Relaxed structures: SnGe

In SnGe, every Sn atom was replaced by Si or Ta. Each began in the structure of SnGe, and the atoms and the lattice relaxed within its symmetry.

SnGe (Imm2), relaxed in LDA (VASP):
{"group": "Imm2", "cell": {"a": 4.291, "b": 4.303, "c": 18.33}, "sites": [["Ge", "2a", 0, 0, 0.4965], ["Ge", "2a", 0, 0, 0.8298], ["Ge", "2b", 0, 0.5, 0.2572], ["Sn", "2a", 0, 0, 0.1743], ["Sn", "2b", 0, 0.5, 0.5791], ["Sn", "2b", 0, 0.5, 0.9131]]}

SnGe (Imm2), relaxed in rSCAN (VASP):
{"group": "Imm2", "cell": {"a": 4.331, "b": 4.341, "c": 18.491}, "sites": [["Ge", "2a", 0, 0, 0.2571], ["Ge", "2b", 0, 0.5, 0.4964], ["Ge", "2b", 0, 0.5, 0.83], ["Sn", "2a", 0, 0, 0.5791], ["Sn", "2a", 0, 0, 0.9132], ["Sn", "2b", 0, 0.5, 0.1742]]}

SnGe (Imm2), relaxed in optB88-vdW (SIESTA):
{"group": "Imm2", "cell": {"a": 4.414, "b": 4.426, "c": 18.864}, "sites": [["Ge", "2a", 0, 0, 0.4965], ["Ge", "2a", 0, 0, 0.8301], ["Ge", "2b", 0, 0.5, 0.257], ["Sn", "2a", 0, 0, 0.1742], ["Sn", "2b", 0, 0.5, 0.5791], ["Sn", "2b", 0, 0.5, 0.9132]]}

SiGe (Imm2), relaxed in r2SCAN (VASP):
{"group": "Imm2", "cell": {"a": 3.922, "b": 3.925, "c": 16.621}, "sites": [["Ge", "2a", 0, 0, 0.5009], ["Ge", "2a", 0, 0, 0.8349], ["Ge", "2b", 0, 0.5, 0.2476], ["Si", "2a", 0, 0, 0.1644], ["Si", "2b", 0, 0.5, 0.5846], ["Si", "2b", 0, 0.5, 0.9176]]}

SiGe (Imm2), relaxed in LDA (VASP):
{"group": "Imm2", "cell": {"a": 3.908, "b": 3.914, "c": 16.554}, "sites": [["Ge", "2a", 0, 0, 0.501], ["Ge", "2a", 0, 0, 0.8348], ["Ge", "2b", 0, 0.5, 0.2475], ["Si", "2a", 0, 0, 0.1643], ["Si", "2b", 0, 0.5, 0.5847], ["Si", "2b", 0, 0.5, 0.9176]]}

SiGe (Imm2), relaxed in rSCAN (VASP):
{"group": "Imm2", "cell": {"a": 3.927, "b": 3.932, "c": 16.648}, "sites": [["Ge", "2a", 0, 0, 0.501], ["Ge", "2a", 0, 0, 0.8348], ["Ge", "2b", 0, 0.5, 0.2475], ["Si", "2a", 0, 0, 0.1643], ["Si", "2b", 0, 0.5, 0.5847], ["Si", "2b", 0, 0.5, 0.9176]]}

SiGe (Imm2), relaxed in optB88-vdW (SIESTA):
{"group": "Imm2", "cell": {"a": 3.989, "b": 3.995, "c": 16.907}, "sites": [["Ge", "2a", 0, 0, 0.2473], ["Ge", "2b", 0, 0.5, 0.5012], ["Ge", "2b", 0, 0.5, 0.8348], ["Si", "2a", 0, 0, 0.5848], ["Si", "2a", 0, 0, 0.9177], ["Si", "2b", 0, 0.5, 0.1641]]}
